Relaxed structures: Ba2Zn

In Ba2Zn, one Zn atom in 9 was replaced by Mg or Ag. All runs used one cell of 27 atoms, in which the atoms and the lattice relaxed.

Ba2Zn (I4/mmm), relaxed in r2SCAN+rVV10+SOC:
{"group": "I4/mmm", "cell": {"a": 4.109, "c": 15.042}, "sites": [["Ba", "4e", 0, 0, 0.3745], ["Zn", "2a", 0, 0, 0]]}

Ba2Zn (I4/mmm), relaxed in HISS:
{"group": "I4/mmm", "cell": {"a": 4.2, "c": 15.32}, "sites": [["Ba", "4e", 0, 0, 0.373], ["Zn", "2a", 0, 0, 0]]}

Ba2Zn (I4/mmm), relaxed in HSE06:
{"group": "I4/mmm", "cell": {"a": 4.195, "c": 15.289}, "sites": [["Ba", "4e", 0, 0, 0.3729], ["Zn", "2a", 0, 0, 0]]}

Mg substituting for Zn in Ba2Zn (I4/mmm), 1 in 9, relaxed in r2SCAN:
{"group": "I4/mmm", "cell": {"a": 12.519, "c": 15.276}, "sites": [["Ba", "4e", 0, 0, 0.3728], ["Ba", "16m", 0.1722, 0.1722, 0.128], ["Ba", "16n", 0, 0.3348, 0.3765], ["Mg", "2a", 0, 0, 0], ["Zn", "8h", 0.165, 0.165, 0.5], ["Zn", "8i", 0, 0.3261, 0]]}

Mg substituting for Zn in Ba2Zn (I4/mmm), 1 in 9, relaxed in PBEsol:
{"group": "I4/mmm", "cell": {"a": 12.241, "c": 14.68}, "sites": [["Ba", "4e", 0, 0, 0.3698], ["Ba", "16m", 0.1724, 0.1724, 0.1305], ["Ba", "16n", 0, 0.335, 0.3741], ["Mg", "2a", 0, 0, 0], ["Zn", "8h", 0.1646, 0.1646, 0.5], ["Zn", "8i", 0, 0.3261, 0]]}

Mg substituting for Zn in Ba2Zn (I4/mmm), 1 in 9, relaxed in r2SCAN+rVV10+SOC:
{"group": "I4/mmm", "cell": {"a": 12.409, "c": 15.077}, "sites": [["Ba", "4e", 0, 0, 0.3719], ["Ba", "16m", 0.1724, 0.1724, 0.1288], ["Ba", "16n", 0, 0.3351, 0.376], ["Mg", "2a", 0, 0, 0], ["Zn", "8h", 0.1648, 0.1648, 0.5], ["Zn", "8i", 0, 0.3259, 0]]}

Mg substituting for Zn in Ba2Zn (I4/mmm), 1 in 9, relaxed in HSE06:
{"group": "I4/mmm", "cell": {"a": 12.663, "c": 15.314}, "sites": [["Ba", "4e", 0, 0, 0.3709], ["Ba", "16m", 0.1712, 0.1712, 0.1298], ["Ba", "16n", 0, 0.3343, 0.3737], ["Mg", "2a", 0, 0, 0], ["Zn", "8h", 0.1655, 0.1655, 0.5], ["Zn", "8i", 0, 0.3273, 0]]}

Ag substituting for Zn in Ba2Zn (I4/mmm), 1 in 9, relaxed in r2SCAN:
{"group": "I4/mmm", "cell": {"a": 12.434, "c": 15.262}, "sites": [["Ag", "2a", 0, 0, 0], ["Ba", "4e", 0, 0, 0.3758], ["Ba", "16m", 0.1671, 0.1671, 0.1255], ["Ba", "16n", 0, 0.3332, 0.3752], ["Zn", "8h", 0.167, 0.167, 0.5], ["Zn", "8i", 0, 0.3358, 0]]}

Ag substituting for Zn in Ba2Zn (I4/mmm), 1 in 9, relaxed in PBEsol:
{"group": "I4/mmm", "cell": {"a": 12.157, "c": 14.68}, "sites": [["Ag", "2a", 0, 0, 0], ["Ba", "4e", 0, 0, 0.3734], ["Ba", "16m", 0.1669, 0.1669, 0.1277], ["Ba", "16n", 0, 0.3333, 0.373], ["Zn", "8h", 0.1669, 0.1669, 0.5], ["Zn", "8i", 0, 0.3356, 0]]}

Ag substituting for Zn in Ba2Zn (I4/mmm), 1 in 9, relaxed in r2SCAN+rVV10+SOC:
{"group": "I4/mmm", "cell": {"a": 12.32, "c": 15.066}, "sites": [["Ag", "2a", 0, 0, 0], ["Ba", "4e", 0, 0, 0.3751], ["Ba", "16m", 0.167, 0.167, 0.1262], ["Ba", "16n", 0, 0.3332, 0.3745], ["Zn", "8h", 0.167, 0.167, 0.5], ["Zn", "8i", 0, 0.3357, 0]]}

Ag substituting for Zn in Ba2Zn (I4/mmm), 1 in 9, relaxed in HISS:
{"group": "I4/mmm", "cell": {"a": 12.609, "c": 15.318}, "sites": [["Ag", "2a", 0, 0, 0], ["Ba", "4e", 0, 0, 0.3735], ["Ba", "16m", 0.1676, 0.1676, 0.1277], ["Ba", "16n", 0, 0.3331, 0.3731], ["Zn", "8h", 0.1668, 0.1668, 0.5], ["Zn", "8i", 0, 0.3364, 0]]}

Ag substituting for Zn in Ba2Zn (I4/mmm), 1 in 9, relaxed in HSE06:
{"group": "I4/mmm", "cell": {"a": 12.589, "c": 15.288}, "sites": [["Ag", "2a", 0, 0, 0], ["Ba", "4e", 0, 0, 0.3734], ["Ba", "16m", 0.1674, 0.1674, 0.1278], ["Ba", "16n", 0, 0.3331, 0.373], ["Zn", "8h", 0.1668, 0.1668, 0.5], ["Zn", "8i", 0, 0.3364, 0]]}
